Relaxed structures: Ni3CuAl2

In Ni3CuAl2, a fraction x of the Cu atoms was replaced by Ag. Every composition used one cell of 12 atoms with 2 of these sites, and the atoms and the lattice relaxed.

Ni3CuAl2 (P4/mmm), relaxed in r2SCAN (our DFT code):
{"group": "P4/mmm", "cell": {"a": 2.881, "c": 8.255}, "sites": [["Al", "2h", 0.5, 0.5, 0.173], ["Cu", "1d", 0.5, 0.5, 0.5], ["Ni", "1a", 0, 0, 0], ["Ni", "2g", 0, 0, 0.3339]]}

Ni3CuAl2 (P4/mmm), relaxed in PBEsol (our DFT code):
{"group": "P4/mmm", "cell": {"a": 2.893, "c": 8.165}, "sites": [["Al", "2h", 0.5, 0.5, 0.174], ["Cu", "1d", 0.5, 0.5, 0.5], ["Ni", "1a", 0, 0, 0], ["Ni", "2g", 0, 0, 0.3347]]}

Ni3CuAl2 (P4/mmm), relaxed in LDA (VASP):
{"group": "P4/mmm", "cell": {"a": 2.869, "c": 8.071}, "sites": [["Al", "2h", 0.5, 0.5, 0.1743], ["Cu", "1d", 0.5, 0.5, 0.5], ["Ni", "1a", 0, 0, 0], ["Ni", "2g", 0, 0, 0.3352]]}

Ni3CuAl2 (P4/mmm), relaxed in TM (VASP):
{"group": "P4/mmm", "cell": {"a": 2.882, "c": 8.205}, "sites": [["Al", "2h", 0.5, 0.5, 0.1729], ["Cu", "1d", 0.5, 0.5, 0.5], ["Ni", "1a", 0, 0, 0], ["Ni", "2g", 0, 0, 0.3341]]}

Ni3CuAl2 (P4/mmm), relaxed in HSE06 (our DFT code):
{"group": "P4/mmm", "cell": {"a": 2.921, "c": 8.1}, "sites": [["Al", "2h", 0.5, 0.5, 0.1734], ["Cu", "1d", 0.5, 0.5, 0.5], ["Ni", "1a", 0, 0, 0], ["Ni", "2g", 0, 0, 0.3298]]}

Ni6CuAgAl4 (I4/mmm), relaxed in PBEsol (our DFT code):
{"group": "I4/mmm", "cell": {"a": 4.03, "c": 17.528}, "sites": [["Ag", "2b", 0, 0, 0.5], ["Al", "4e", 0, 0, 0.1666], ["Al", "4e", 0, 0, 0.3324], ["Cu", "2a", 0, 0, 0], ["Ni", "4d", 0, 0.5, 0.25], ["Ni", "8g", 0, 0.5, 0.0906]]}

Ni6CuAgAl4 (I4/mmm), relaxed in LDA (VASP):
{"group": "I4/mmm", "cell": {"a": 3.998, "c": 17.311}, "sites": [["Ag", "2b", 0, 0, 0.5], ["Al", "4e", 0, 0, 0.1664], ["Al", "4e", 0, 0, 0.3326], ["Cu", "2a", 0, 0, 0], ["Ni", "4d", 0, 0.5, 0.25], ["Ni", "8g", 0, 0.5, 0.0903]]}

Ni6CuAgAl4 (I4/mmm), relaxed in TM (VASP):
{"group": "I4/mmm", "cell": {"a": 4.005, "c": 17.715}, "sites": [["Ag", "2b", 0, 0, 0.5], ["Al", "4e", 0, 0, 0.1673], ["Al", "4e", 0, 0, 0.3319], ["Cu", "2a", 0, 0, 0], ["Ni", "4d", 0, 0.5, 0.25], ["Ni", "8g", 0, 0.5, 0.0909]]}

Ni6CuAgAl4 (I4/mmm), relaxed in HSE06 (our DFT code):
{"group": "I4/mmm", "cell": {"a": 4.001, "c": 18.046}, "sites": [["Ag", "2b", 0, 0, 0.5], ["Al", "4e", 0, 0, 0.1679], ["Al", "4e", 0, 0, 0.3315], ["Cu", "2a", 0, 0, 0], ["Ni", "4d", 0, 0.5, 0.25], ["Ni", "8g", 0, 0.5, 0.094]]}

Ni3AgAl2 (P4/mmm), relaxed in r2SCAN (our DFT code):
{"group": "P4/mmm", "cell": {"a": 2.836, "c": 9.245}, "sites": [["Ag", "1d", 0.5, 0.5, 0.5], ["Al", "2h", 0.5, 0.5, 0.1585], ["Ni", "1a", 0, 0, 0], ["Ni", "2g", 0, 0, 0.3046]]}

Ni3AgAl2 (P4/mmm), relaxed in PBEsol (our DFT code):
{"group": "P4/mmm", "cell": {"a": 2.842, "c": 9.127}, "sites": [["Ag", "1d", 0.5, 0.5, 0.5], ["Al", "2h", 0.5, 0.5, 0.16], ["Ni", "1a", 0, 0, 0], ["Ni", "2g", 0, 0, 0.3068]]}

Ni3AgAl2 (P4/mmm), relaxed in LDA (VASP):
{"group": "P4/mmm", "cell": {"a": 2.821, "c": 8.999}, "sites": [["Ag", "1d", 0.5, 0.5, 0.5], ["Al", "2h", 0.5, 0.5, 0.1606], ["Ni", "1a", 0, 0, 0], ["Ni", "2g", 0, 0, 0.3077]]}

Ni3AgAl2 (P4/mmm), relaxed in TM (VASP):
{"group": "P4/mmm", "cell": {"a": 2.835, "c": 9.167}, "sites": [["Ag", "1d", 0.5, 0.5, 0.5], ["Al", "2h", 0.5, 0.5, 0.1591], ["Ni", "1a", 0, 0, 0], ["Ni", "2g", 0, 0, 0.3067]]}
